Relaxed structures: FeNbSe4

In FeNbSe4, one Fe atom in 4 was replaced by Co or Ni. All runs used one cell of 24 atoms, in which the atoms and the lattice relaxed.

Co substituting for Fe in FeNbSe4 (P-6m2), 1 in 4, spin-polarized, relaxed in rev-vdW-DF2 (VASP):
{"group": "P-6m2", "cell": {"a": 6.796, "c": 12.159}, "sites": [["Co", "1a", 0, 0, 0], ["Fe", "3j", 0.0048, 0.5024, 0], ["Nb", "1d", "1/3", "2/3", 0.5], ["Nb", "3k", 0.3338, 0.1669, 0.5], ["Se", "2g", 0, 0, 0.3604], ["Se", "2h", "1/3", "2/3", 0.1198], ["Se", "6n", 0.3317, 0.1659, 0.1149], ["Se", "6n", 0.5001, 0.0001, 0.3601]]}

Ni substituting for Fe in FeNbSe4 (P-6m2), 1 in 4, spin-polarized, relaxed in rev-vdW-DF2 (VASP):
{"group": "P-6m2", "cell": {"a": 6.824, "c": 12.078}, "sites": [["Fe", "3j", 0.0065, 0.5033, 0], ["Nb", "1d", "1/3", "2/3", 0.5], ["Nb", "3k", 0.3337, 0.1669, 0.5], ["Ni", "1a", 0, 0, 0], ["Se", "2g", 0, 0, 0.36], ["Se", "2h", "1/3", "2/3", 0.1204], ["Se", "6n", 0.3363, 0.1681, 0.1148], ["Se", "6n", 0.5002, 0.0004, 0.3596]]}
